Monoclinic V3Cu3AlO8 from first principles

The starting structure is that of Cu6InO8 (R-3m), with the Cu on one of its sites replaced by V, and In replaced by Al.

Method
VASP relaxed the atoms and the lattice in PBE+U, with PBE PAW potentials (O, Al, V_pv, Cu), a 520 eV cutoff, Gaussian smearing of 0.05 eV, U = 3.25 eV on V d and 4×4×4 k-points along the computed cell's own vectors. r2SCAN was run once at that geometry, with no U, from the same starting spins. The spins are collinear and spin–orbit coupling is left out, so no moment has an orbital part. An atom's moment is the part within a sphere round it, so the atoms' moments needn't add up to the cell's. In a test, such moments on V to Ni lay typically 0.2 to 0.4 μB from measured ordered moments. In a test, a search of spin orders like the one below ended with antiparallel spins for three in four known antiferromagnets, and with parallel ones for seven in eight ferromagnets.

Computing times, on virtual CPUs of a shared Intel Xeon server
Method | k-points | Work | Runs | Total CPU time
PBE+U (VASP) | 4×4×4 | 1 cell of 15 atoms, relaxed | 19 | 7.4 h
r2SCAN (VASP) | 4×4×4 | 1 cell of 15 atoms, fixed geometry | 1 | 52 min
A total includes any relaxation, mostly from another method's geometry, and further runs for band edges, spin states, other properties or references, whose cells and meshes can differ.

A machine-learned potential finds that the relaxed structure, once disturbed, distorts and gains about 95 meV per atom or more. In a metal, r2SCAN tends to overstate moments. The PBE+U formation energy is against the pure elements, each relaxed by the same method but with no U on V. It includes the fitted corrections of Wang et al. (2021) that the Materials Project uses: −0.687 eV for each O and −1.700 eV for each V. In a test on known compounds, such values lay typically 0.05 eV per atom from measured enthalpies, and over 0.18 in one case of ten. It doesn't show whether the crystal is stable against other compounds.

Structure
The crystal is monoclinic, C2/m (No. 12), with a = 11.002 Å, b = 7.320 Å, c = 6.025 Å, β = 121.5°. These and the sites are of the conventional cell, and the computed one has 15 atoms.

Element | Site | Position | Spin moment in PBE+U (μB) | Spin moment in r2SCAN (μB)
O | 8j | 0.1398, 0.3095, 0.1503 | −0.02 | −0.03
O | 4i | 0.8769, 0, 0.1195 | −0.02 | −0.05
O | 4i | 0.1512, 0, 0.3843 | −0.10 | −0.11
Al | 2a | 0, 0, 0 | 0.00 | 0.00
V | 4f | 1/4, 1/4, 1/2 | 1.82 | 1.76
V | 2b | 0, 1/2, 0 | −2.02 | −1.84
Cu | 2c | 0, 0, 1/2 | −0.37 | −0.44
Cu | 4e | 1/4, 1/4, 0 | 0.08 | −0.01

Results
Property | Method and value
Net spin moment of the 15-atom cell | PBE+U gives 1.26 μB, r2SCAN gives 1.07 μB
Formation energy | PBE+U gives −1.656 eV/atom
Volume | PBE+U gives 13.79 Å³ per atom

In PBE+U the state given has antiparallel spins that don't cancel, and no gap or one of under 0.1 eV. Its spins started with sizes of 3 μB on V. The crystal was first relaxed from a start with parallel spins, and one other pattern of signs was then tried at that geometry. That lay 93 meV per atom of V below the first state, so it was relaxed in its turn and is the one given. The first had parallel spins, with a net moment of 5.00 μB for this cell. An order that wasn't tried may lie lower. The relaxation kept the symmetry of the atoms and their starting spins. Any distortions of under 0.02 Å were then averaged out. The crystal started in the space group R-3m and ended in C2/m. That change may belong to this one state at 0 K, and need not be seen in a sample.